Relaxed structures: Ta3VO10

The amount of N in Ta3VO10 was varied, by putting it in place of one O atom (site 10 of 10) in cells of 56, 28 and 14 atoms. In each cell the atoms and the lattice relaxed.

Ta3VO10 (Pm), relaxed in PBEsol:
{"group": "Pm", "cell": {"a": 3.885, "b": 3.783, "c": 12.69, "beta": 90.14}, "sites": [["O", "1a", 0.0039, 0, 0.3114], ["O", "1a", 0.0084, 0, 0.6953], ["O", "1a", 0.4928, 0, 0.1381], ["O", "1a", 0.5024, 0, 0.8495], ["O", "1a", 0.9954, 0, 0.9885], ["O", "1b", 0.0003, 0.5, 0.1807], ["O", "1b", 0.0116, 0.5, 0.5043], ["O", "1b", 0.5119, 0.5, 0.3502], ["O", "1b", 0.5207, 0.5, 0.6526], ["O", "1b", 0.9913, 0.5, 0.8234], ["Ta", "1a", 0.9738, 0, 0.14], ["Ta", "1b", 0.0292, 0.5, 0.3565], ["Ta", "1b", 0.0455, 0.5, 0.6563], ["V", "1a", 0.9127, 0, 0.8532]]}

N substituting for O (site 10 of 10) in Ta3VO10 (Pm), 2.5% N, spin-polarized, relaxed in PBEsol:
56
Lattice="7.79 0 0.0112 3.895 -7.5643 0.0056 3.8758 0 -12.6932" pbc="T T T"
O 7.75 -3.781 -12.536
O 11.645 -3.784 -12.53
O 3.931 0 -12.531
O 7.671 0 -12.53
O 5.835 -3.785 -10.776
V 7.428 -3.783 -10.82
O 9.73 -3.779 -10.771
V 11.323 -3.781 -10.814
V 3.546 0 -10.825
V 7.414 0 -10.804
O 9.741 0 -10.824
O 5.823 0 -10.71
O 7.739 -5.672 -10.439
O 11.629 -5.675 -10.432
O 7.734 -1.889 -10.438
O 11.634 -1.892 -10.433
O 7.806 -3.783 -8.816
O 11.701 -3.781 -8.811
O 3.889 0 -8.816
O 7.824 0 -8.81
O 5.908 -5.666 -8.285
Ta 7.958 -5.673 -8.32
O 9.802 -5.683 -8.265
Ta 11.856 -5.671 -8.314
Ta 4.063 -1.891 -8.325
O 5.907 -1.881 -8.27
Ta 7.961 -1.894 -8.319
O 9.802 -1.898 -8.279
O 7.806 -5.659 -6.394
O 11.729 -5.658 -6.386
O 3.911 -1.905 -6.399
O 7.834 -1.906 -6.391
Ta 7.889 -5.677 -4.52
Ta 11.784 -5.675 -4.512
Ta 3.994 -1.888 -4.526
O 5.873 -1.904 -4.455
Ta 7.889 -1.89 -4.518
O 9.768 -5.66 -4.45
O 5.872 -5.635 -4.412
O 9.767 -1.93 -4.406
O 3.87 0 -3.997
O 7.832 0 -3.988
O 3.896 -3.781 -3.921
O 7.791 -3.784 -3.916
O 3.826 -5.679 -2.266
O 7.851 -5.679 -2.259
O 3.957 -1.885 -2.265
O 7.721 -1.885 -2.26
O 1.937 0 -1.912
N 5.831 0 -1.873
Ta 3.78 -3.779 -1.769
Ta 7.675 -3.786 -1.763
Ta 3.844 0 -1.754
O 5.808 -3.844 -1.737
O 9.703 -3.72 -1.731
Ta 7.802 0 -1.745

N substituting for O (site 10 of 10) in Ta3VO10 (Pm), 5% N, spin-polarized, relaxed in PBEsol:
28
Lattice="-3.8905 3.7838 -0.0058 3.8905 3.7838 0.0058 -0.0197 3.7838 -12.7161" pbc="T T T"
O 0.027 7.568 -12.565
O 3.77 7.568 -12.565
V -0.37 3.784 -10.855
O -1.954 7.568 -10.891
V -0.354 7.568 -10.871
O 1.925 7.568 -10.748
O -0.057 5.676 -10.471
O -0.057 9.459 -10.471
O 0.063 3.784 -8.85
O -0.05 7.568 -8.844
Ta 0.159 5.679 -8.368
Ta 0.159 9.457 -8.368
O -1.889 5.624 -8.301
O 2.001 5.728 -8.296
O -3.87 5.677 -6.432
O 0.021 5.675 -6.426
Ta 0.078 1.892 -4.558
Ta 0.078 5.675 -4.558
O -1.922 5.644 -4.475
O 1.969 5.708 -4.47
O 0.039 3.784 -3.961
O -0.027 7.568 -3.959
O 0 1.894 -2.347
O 0 5.674 -2.347
Ta -0.035 3.784 -1.797
Ta 0.014 7.568 -1.805
O -1.955 3.784 -1.579
N 1.938 3.784 -1.566

N substituting for O (site 10 of 10) in Ta3VO10 (Pm), 10% N, spin-polarized, relaxed in PBEsol:
14
Lattice="0 -3.7884 0 -3.9044 0 -0.0069 -0.0233 0 -12.7254" pbc="T T T"
O -0.045 0 -12.541
O -1.965 0 -10.783
V -0.372 0 -10.819
O -0.063 -1.894 -10.453
O -3.897 0 -8.834
Ta -3.735 -1.894 -8.336
O -1.895 -1.894 -8.305
O -3.884 -1.894 -6.419
Ta -3.834 -1.894 -4.541
O -1.938 -1.894 -4.426
O -3.907 0 -4.02
O -3.906 -1.894 -2.243
N -1.959 0 -2.043
Ta -0.01 0 -1.733
